Relaxed structures: ScAl

In ScAl, every Sc atom was replaced by Co or Ru. Each began in the structure of ScAl, and the atoms and the lattice relaxed within its symmetry.

ScAl (Pm-3m), relaxed in AM05 (SIESTA):
{"group": "Pm-3m", "cell": {"a": 3.355}, "sites": [["Al", "1a", 0, 0, 0], ["Sc", "1b", 0.5, 0.5, 0.5]]}
